Relaxed structures: CaF2

Hydrostatic pressure was applied to CaF2. The atoms and the lattice relaxed at each pressure.

CaF2 (Fm-3m), relaxed in LAK (VASP):
{"group": "Fm-3m", "cell": {"a": 5.438}, "sites": [["Ca", "4a", 0, 0, 0], ["F", "8c", 0.25, 0.25, 0.25]]}

CaF2 (Fm-3m), at 4 GPa, relaxed in PBEsol (Quantum ESPRESSO):
{"group": "Fm-3m", "cell": {"a": 5.343}, "sites": [["Ca", "4a", 0, 0, 0], ["F", "8c", 0.25, 0.25, 0.25]]}

CaF2 (Fm-3m), at 4 GPa, relaxed in PBE (VASP):
{"group": "Fm-3m", "cell": {"a": 5.433}, "sites": [["Ca", "4a", 0, 0, 0], ["F", "8c", 0.25, 0.25, 0.25]]}

CaF2 (Fm-3m), at 4 GPa, relaxed in LAK (VASP):
{"group": "Fm-3m", "cell": {"a": 5.375}, "sites": [["Ca", "4a", 0, 0, 0], ["F", "8c", 0.25, 0.25, 0.25]]}

CaF2 (Fm-3m), at 8 GPa, relaxed in PBEsol (Quantum ESPRESSO):
{"group": "Fm-3m", "cell": {"a": 5.281}, "sites": [["Ca", "4a", 0, 0, 0], ["F", "8c", 0.25, 0.25, 0.25]]}

CaF2 (Fm-3m), at 8 GPa, relaxed in PBE (VASP):
{"group": "Fm-3m", "cell": {"a": 5.363}, "sites": [["Ca", "4a", 0, 0, 0], ["F", "8c", 0.25, 0.25, 0.25]]}

CaF2 (Fm-3m), at 8 GPa, relaxed in LAK (VASP):
{"group": "Fm-3m", "cell": {"a": 5.325}, "sites": [["Ca", "4a", 0, 0, 0], ["F", "8c", 0.25, 0.25, 0.25]]}

CaF2 (Fm-3m), at 16 GPa, relaxed in PBEsol (Quantum ESPRESSO):
{"group": "Fm-3m", "cell": {"a": 5.179}, "sites": [["Ca", "4a", 0, 0, 0], ["F", "8c", 0.25, 0.25, 0.25]]}

CaF2 (Fm-3m), at 16 GPa, relaxed in PBE (VASP):
{"group": "Fm-3m", "cell": {"a": 5.253}, "sites": [["Ca", "4a", 0, 0, 0], ["F", "8c", 0.25, 0.25, 0.25]]}

CaF2 (Fm-3m), at 16 GPa, relaxed in LAK (VASP):
{"group": "Fm-3m", "cell": {"a": 5.233}, "sites": [["Ca", "4a", 0, 0, 0], ["F", "8c", 0.25, 0.25, 0.25]]}
